Relaxed structures: La4MnOS6

One point defect at a time was put into La4MnOS6: S vacancy (5-fold site); S vacancy (3-fold site). The perfect cell has 24 atoms. Its lattice was held, and the atoms relaxed.

La4MnOS6 (P63mc), spin-polarized, not the ground state, relaxed in optPBE-vdW (VASP):
{"group": "P6_3mc", "cell": {"a": 9.533, "c": 6.897}, "sites": [["La", "2b", "1/3", "2/3", 0.9987], ["La", "6c", 0.1973, 0.3945, 0.5315], ["Mn", "2a", 0, 0, 0.2383], ["O", "2b", "1/3", "2/3", 0.6528], ["S", "6c", 0.0609, 0.5305, 0.2528], ["S", "6c", 0.1244, 0.2489, 0.9307]]}

A neutral S vacancy (3-fold site) in La4MnOS6 (P63mc), 24-atom cell, spin-polarized, not the ground state, relaxed in r2SCAN (our DFT code):
23
Lattice="0 0 -6.8569 -4.758 -8.2411 0 -9.516 0 0" pbc="T T T"
La -11.428 -6.668 -6.67
La -9.456 -3.251 -6.67
La -7.574 -6.615 -6.601
O -9.531 -5.485 -5.787
Mn -9.506 -0.006 -5.309
S -6.651 -3.868 -5.139
S -4.733 -0.547 -5.139
S -12.479 -7.157 -3.939
S -6.48 -7.247 -3.852
S -9.557 -2.096 -3.939
La -9.603 -5.444 -3.431
La -4.785 -4.989 -3.171
La -6.703 -1.624 -3.233
La -2.83 -1.603 -3.171
O -4.79 -2.728 -2.383
Mn -4.805 -8.214 -1.853
S -9.488 -7.719 -1.707
S -7.575 -4.406 -1.707
S -11.568 -4.309 -1.642
S -7.758 -1.015 -0.521
S -4.74 -6.18 -0.397
S -1.776 -1.046 -0.397
La -4.681 -2.792 -0.024

A neutral S vacancy (3-fold site) in La4MnOS6 (P63mc), 24-atom cell, spin-polarized, not the ground state, relaxed in PBEsol (our DFT code):
23
Lattice="0 0 -6.7574 -4.6807 -8.1073 0 -9.3615 0 0" pbc="T T T"
La -11.242 -6.596 -6.613
La -9.27 -3.181 -6.613
La -7.407 -6.534 -6.46
O -9.432 -5.364 -5.72
Mn -4.741 -8.072 -5.224
S -6.616 -3.871 -5.03
S -4.636 -0.442 -5.03
S -12.281 -7.007 -3.93
S -9.433 -2.075 -3.93
S -6.382 -7.125 -3.717
La -9.27 -5.458 -3.406
La -6.656 -1.562 -3.274
La -4.717 -4.953 -3.036
La -2.75 -1.545 -3.036
O -4.73 -2.674 -2.397
Mn -4.74 -8.073 -1.786
S -9.296 -7.691 -1.651
S -11.303 -4.284 -1.711
S -7.349 -4.318 -1.651
S -7.546 -1.048 -0.567
S -4.647 -6.111 -0.341
S -1.712 -1.027 -0.341
La -4.926 -2.561 -0.105

A neutral S vacancy (3-fold site) in La4MnOS6 (P63mc), 24-atom cell, spin-polarized, not the ground state, relaxed in optPBE-vdW (VASP):
23
Lattice="0 0 -6.8975 -4.7667 -8.2561 0 -9.5334 0 0" pbc="T T T"
La -11.444 -6.712 -6.75
La -9.443 -3.245 -6.75
La -7.565 -6.64 -6.624
O -9.578 -5.478 -5.841
Mn -4.785 -8.246 -5.228
S -6.677 -3.897 -5.165
S -4.731 -0.526 -5.165
S -12.47 -7.122 -4.016
S -9.601 -2.152 -4.016
S -6.521 -7.243 -3.849
La -9.553 -5.493 -3.473
La -6.748 -1.608 -3.303
La -4.809 -5.03 -3.151
La -2.815 -1.576 -3.151
O -4.815 -2.724 -2.422
Mn -4.837 -8.215 -1.711
S -9.478 -7.759 -1.72
S -7.552 -4.425 -1.72
S -11.563 -4.332 -1.695
S -7.707 -1.054 -0.567
S -4.738 -6.154 -0.371
S -1.806 -1.076 -0.371
La -4.803 -2.731 -0.072
